Relaxed structures: Ba4SrO5

In Ba4SrO5, one O atom in 20 (next to 4 Ba and 2 Sr) was replaced by H or As. All runs used one cell of 40 atoms, in which the atoms and the lattice relaxed.

Ba4SrO5 (I4/m), relaxed in r2SCAN (VASP):
{"group": "I4/m", "cell": {"a": 8.649, "c": 5.471}, "sites": [["Ba", "8h", 0.1014, 0.7023, 0.5], ["O", "2b", 0, 0, 0.5], ["O", "8h", 0.0956, 0.7133, 0], ["Sr", "2a", 0, 0, 0]]}

H substituting for O (next to 4 Ba and 2 Sr) in Ba4SrO5 (I4/m), 1 in 20, relaxed in r2SCAN (VASP):
{"group": "I4/m", "cell": {"a": 12.229, "c": 10.972}, "sites": [["Ba", "8h", 0.0978, 0.7977, 0.5], ["Ba", "8h", 0.1022, 0.7925, 0], ["Ba", "16i", 0.0973, 0.2996, 0.2486], ["H", "2a", 0, 0, 0], ["O", "2b", 0, 0, 0.5], ["O", "4d", 0, 0.5, 0.25], ["O", "8h", 0.0947, 0.3078, 0], ["O", "8h", 0.0976, 0.3093, 0.5], ["O", "16i", 0.0944, 0.8106, 0.2488], ["Sr", "4c", 0, 0.5, 0], ["Sr", "4e", 0, 0, 0.2637]]}

H substituting for O (next to 4 Ba and 2 Sr) in Ba4SrO5 (I4/m), 1 in 20, relaxed in PBEsol (VASP):
{"group": "I4/m", "cell": {"a": 12.111, "c": 10.864}, "sites": [["Ba", "8h", 0.0978, 0.7977, 0.5], ["Ba", "8h", 0.1021, 0.7926, 0], ["Ba", "16i", 0.0974, 0.2996, 0.2485], ["H", "2a", 0, 0, 0], ["O", "2b", 0, 0, 0.5], ["O", "4d", 0, 0.5, 0.25], ["O", "8h", 0.0947, 0.3075, 0], ["O", "8h", 0.0979, 0.3089, 0.5], ["O", "16i", 0.0944, 0.8102, 0.2488], ["Sr", "4c", 0, 0.5, 0], ["Sr", "4e", 0, 0, 0.2631]]}

As substituting for O (next to 4 Ba and 2 Sr) in Ba4SrO5 (I4/m), 1 in 20, spin-polarized, relaxed in r2SCAN (VASP):
{"group": "I4/m", "cell": {"a": 12.371, "c": 11.078}, "sites": [["As", "2a", 0, 0, 0], ["Ba", "8h", 0.0964, 0.7958, 0.5], ["Ba", "8h", 0.1116, 0.7807, 0], ["Ba", "16i", 0.0925, 0.2965, 0.2439], ["O", "2b", 0, 0, 0.5], ["O", "4d", 0, 0.5, 0.25], ["O", "8h", 0.0885, 0.3083, 0.5], ["O", "8h", 0.0912, 0.3112, 0], ["O", "16i", 0.1006, 0.8046, 0.2557], ["Sr", "4c", 0, 0.5, 0], ["Sr", "4e", 0, 0, 0.2702]]}

As substituting for O (next to 4 Ba and 2 Sr) in Ba4SrO5 (I4/m), 1 in 20, spin-polarized, relaxed in PBEsol (VASP):
{"group": "I4/m", "cell": {"a": 12.249, "c": 10.976}, "sites": [["As", "2a", 0, 0, 0], ["Ba", "8h", 0.0965, 0.7959, 0.5], ["Ba", "8h", 0.1115, 0.7807, 0], ["Ba", "16i", 0.0926, 0.2964, 0.2437], ["O", "2b", 0, 0, 0.5], ["O", "4d", 0, 0.5, 0.25], ["O", "8h", 0.0884, 0.308, 0.5], ["O", "8h", 0.091, 0.3107, 0], ["O", "16i", 0.1005, 0.8043, 0.2557], ["Sr", "4c", 0, 0.5, 0], ["Sr", "4e", 0, 0, 0.27]]}
